Relaxed structures: IrPd2Al4

In IrPd2Al4, every Ir atom was replaced by Cu, Zn or Au. Each began in the structure of IrPd2Al4, and the atoms and the lattice relaxed within its symmetry.

IrPd2Al4 (Cmmm), relaxed in PBEsol (our DFT code):
{"group": "Cmmm", "cell": {"a": 5.988, "b": 8.418, "c": 4.198}, "sites": [["Al", "4e", 0.25, 0.25, 0], ["Al", "4h", 0.2308, 0.5, 0.5], ["Ir", "2a", 0, 0, 0], ["Pd", "4j", 0, 0.2409, 0.5]]}

IrPd2Al4 (Cmmm), relaxed in rev-vdW-DF2 (VASP):
{"group": "Cmmm", "cell": {"a": 6.022, "b": 8.467, "c": 4.218}, "sites": [["Al", "4e", 0.25, 0.25, 0], ["Al", "4h", 0.2312, 0.5, 0.5], ["Ir", "2a", 0, 0, 0], ["Pd", "4j", 0, 0.2426, 0.5]]}

IrPd2Al4 (Cmmm), relaxed in r2SCAN+SOC (our DFT code):
{"group": "Cmmm", "cell": {"a": 5.993, "b": 8.43, "c": 4.214}, "sites": [["Al", "4e", 0.25, 0.25, 0], ["Al", "4h", 0.2323, 0.5, 0.5], ["Ir", "2a", 0, 0, 0], ["Pd", "4j", 0, 0.2422, 0.5]]}

IrPd2Al4 (Cmmm), relaxed in optB88-vdW (SIESTA):
{"group": "Cmmm", "cell": {"a": 6.079, "b": 8.546, "c": 4.264}, "sites": [["Al", "4e", 0.25, 0.25, 0], ["Al", "4h", 0.2329, 0.5, 0.5], ["Ir", "2a", 0, 0, 0], ["Pd", "4j", 0, 0.2436, 0.5]]}

CuPd2Al4 (Cmmm), relaxed in PBEsol (our DFT code):
{"group": "Cmmm", "cell": {"a": 6.172, "b": 8.22, "c": 4.122}, "sites": [["Al", "4e", 0.25, 0.25, 0], ["Al", "4h", 0.2212, 0.5, 0.5], ["Cu", "2a", 0, 0, 0], ["Pd", "4j", 0, 0.2345, 0.5]]}

CuPd2Al4 (Cmmm), relaxed in rev-vdW-DF2 (VASP):
{"group": "Cmmm", "cell": {"a": 6.218, "b": 8.271, "c": 4.143}, "sites": [["Al", "4e", 0.25, 0.25, 0], ["Al", "4h", 0.2212, 0.5, 0.5], ["Cu", "2a", 0, 0, 0], ["Pd", "4j", 0, 0.2361, 0.5]]}

CuPd2Al4 (Cmmm), relaxed in r2SCAN+SOC (our DFT code):
{"group": "Cmmm", "cell": {"a": 6.179, "b": 8.244, "c": 4.135}, "sites": [["Al", "4e", 0.25, 0.25, 0], ["Al", "4h", 0.2225, 0.5, 0.5], ["Cu", "2a", 0, 0, 0], ["Pd", "4j", 0, 0.2363, 0.5]]}

CuPd2Al4 (Cmmm), relaxed in optB88-vdW (SIESTA):
{"group": "Cmmm", "cell": {"a": 6.272, "b": 8.347, "c": 4.184}, "sites": [["Al", "4e", 0.25, 0.25, 0], ["Al", "4h", 0.2221, 0.5, 0.5], ["Cu", "2a", 0, 0, 0], ["Pd", "4j", 0, 0.2359, 0.5]]}

ZnPd2Al4 (Cmmm), relaxed in PBEsol (our DFT code):
{"group": "Cmmm", "cell": {"a": 6.161, "b": 8.429, "c": 4.157}, "sites": [["Al", "4e", 0.25, 0.25, 0], ["Al", "4h", 0.2202, 0.5, 0.5], ["Pd", "4j", 0, 0.2414, 0.5], ["Zn", "2a", 0, 0, 0]]}

ZnPd2Al4 (Cmmm), relaxed in rev-vdW-DF2 (VASP):
{"group": "Cmmm", "cell": {"a": 6.177, "b": 8.531, "c": 4.182}, "sites": [["Al", "4e", 0.25, 0.25, 0], ["Al", "4h", 0.222, 0.5, 0.5], ["Pd", "4j", 0, 0.2453, 0.5], ["Zn", "2a", 0, 0, 0]]}

ZnPd2Al4 (Cmmm), relaxed in r2SCAN+SOC (our DFT code):
{"group": "Cmmm", "cell": {"a": 6.178, "b": 8.445, "c": 4.165}, "sites": [["Al", "4e", 0.25, 0.25, 0], ["Al", "4h", 0.2207, 0.5, 0.5], ["Pd", "4j", 0, 0.2427, 0.5], ["Zn", "2a", 0, 0, 0]]}

ZnPd2Al4 (Cmmm), relaxed in optB88-vdW (SIESTA):
{"group": "Cmmm", "cell": {"a": 6.244, "b": 8.596, "c": 4.218}, "sites": [["Al", "4e", 0.25, 0.25, 0], ["Al", "4h", 0.222, 0.5, 0.5], ["Pd", "4j", 0, 0.2441, 0.5], ["Zn", "2a", 0, 0, 0]]}

AuPd2Al4 (Cmmm), relaxed in PBEsol (our DFT code):
{"group": "Cmmm", "cell": {"a": 6.194, "b": 8.497, "c": 4.191}, "sites": [["Al", "4e", 0.25, 0.25, 0], ["Al", "4h", 0.219, 0.5, 0.5], ["Au", "2a", 0, 0, 0], ["Pd", "4j", 0, 0.2452, 0.5]]}

AuPd2Al4 (Cmmm), relaxed in rev-vdW-DF2 (VASP):
{"group": "Cmmm", "cell": {"a": 6.221, "b": 8.579, "c": 4.21}, "sites": [["Al", "4e", 0.25, 0.25, 0], ["Al", "4h", 0.2201, 0.5, 0.5], ["Au", "2a", 0, 0, 0], ["Pd", "4j", 0, 0.2488, 0.5]]}

AuPd2Al4 (Cmmm), relaxed in r2SCAN+SOC (our DFT code):
{"group": "Cmmm", "cell": {"a": 6.196, "b": 8.515, "c": 4.206}, "sites": [["Al", "4e", 0.25, 0.25, 0], ["Al", "4h", 0.2205, 0.5, 0.5], ["Au", "2a", 0, 0, 0], ["Pd", "4j", 0, 0.2473, 0.5]]}

AuPd2Al4 (Cmmm), relaxed in optB88-vdW (SIESTA):
{"group": "Cmmm", "cell": {"a": 6.273, "b": 8.687, "c": 4.26}, "sites": [["Al", "4e", 0.25, 0.25, 0], ["Al", "4h", 0.2219, 0.5, 0.5], ["Au", "2a", 0, 0, 0], ["Pd", "4j", 0, 0.2506, 0.5]]}
